Relaxed structures: C7Si

Films of C7Si with (11-20) faces were cut to different thicknesses. Each has the bulk's composition, and bare surfaces. The in-plane lattice was held at the bulk's, and all atoms relaxed.

The (11-20) surface of C7Si (P3m1), 4.0 Å film, relaxed in PBEsol (VASP):
24
Lattice="8.8706 0 0 0 4.5964 0 0 0 15.6538" pbc="T T F"
C 4.94 0.747 6.298
Si 5.838 2.328 6.334
C 0.824 0.713 6.708
C 3.581 0.67 6.68
C 2.873 4.005 6.72
C 8.285 0.768 6.756
C 1.493 4.027 6.776
C 7.585 2.04 6.985
Si 5.803 0.073 7.827
C 1.468 1.627 7.827
C 2.982 1.608 7.827
C 0.903 3.057 7.827
C 3.517 3.059 7.827
C 4.993 3.053 7.827
C 8.27 3.067 7.827
C 7.675 4.422 7.827
C 7.585 2.04 8.669
C 0.824 0.713 8.946
C 8.285 0.768 8.898
C 1.493 4.027 8.877
C 2.873 4.005 8.934
C 3.581 0.67 8.974
Si 5.838 2.328 9.32
C 4.94 0.747 9.356

The (11-20) surface of C7Si (P3m1), 5.3 Å film, relaxed in PBEsol (VASP):
32
Lattice="8.8706 0 0 0 4.5964 0 0 0 16.9806" pbc="T T F"
C 4.992 0.592 6.095
Si 5.837 2.165 6.19
C 3.645 0.66 6.512
C 0.796 0.744 6.655
C 1.517 1.91 6.658
C 2.926 1.867 6.685
C 7.539 1.966 6.7
C 8.261 0.771 6.771
C 0.793 3.053 6.932
C 1.528 4.204 6.903
C 8.257 3.094 7.024
C 2.932 4.155 6.964
C 3.621 2.953 7.187
C 7.566 4.283 7.227
Si 5.747 4.522 7.627
C 5.007 2.898 7.675
C 5.007 0.6 9.305
Si 5.747 2.224 9.354
C 3.621 0.655 9.794
C 7.566 1.985 9.754
C 0.793 0.754 10.049
C 8.257 0.795 9.956
C 2.932 1.856 10.016
C 1.528 1.906 10.077
C 8.261 3.07 10.209
C 0.796 3.043 10.326
C 1.517 4.209 10.323
C 2.926 4.165 10.295
C 7.539 4.264 10.28
C 3.645 2.958 10.468
Si 5.837 4.463 10.791
C 4.992 2.89 10.886

The (11-20) surface of C7Si (P3m1), 6.6 Å film, relaxed in PBEsol (VASP):
40
Lattice="8.8706 0 0 0 4.5964 0 0 0 18.3075" pbc="T T F"
C 4.854 0.771 6.113
Si 5.858 2.297 6.244
C 3.583 0.687 6.704
C 0.818 0.699 6.808
C 8.294 0.801 6.789
C 7.595 2.058 6.827
C 2.851 4.008 6.834
C 1.489 4.009 6.881
Si 5.792 0.093 7.598
C 5.025 3.072 7.689
C 1.449 1.594 7.844
C 2.997 1.591 7.834
C 8.208 3.014 7.849
C 3.527 3.069 7.826
C 7.671 4.465 7.816
C 0.885 3.044 7.867
C 8.192 0.704 9.154
C 0.89 0.752 9.154
C 3.534 0.786 9.154
C 5.044 0.753 9.154
C 7.714 2.241 9.154
Si 5.825 2.365 9.154
C 1.417 3.821 9.154
C 3 3.834 9.154
C 0.885 3.044 10.441
C 1.449 1.594 10.464
C 2.997 1.591 10.474
C 8.208 3.014 10.458
C 3.527 3.069 10.482
C 7.671 4.465 10.491
C 5.025 3.072 10.618
Si 5.792 0.093 10.709
C 1.489 4.009 11.427
C 0.818 0.699 11.499
C 8.294 0.801 11.519
C 7.595 2.058 11.48
C 2.851 4.008 11.473
C 3.583 0.687 11.603
Si 5.858 2.297 12.064
C 4.854 0.771 12.194
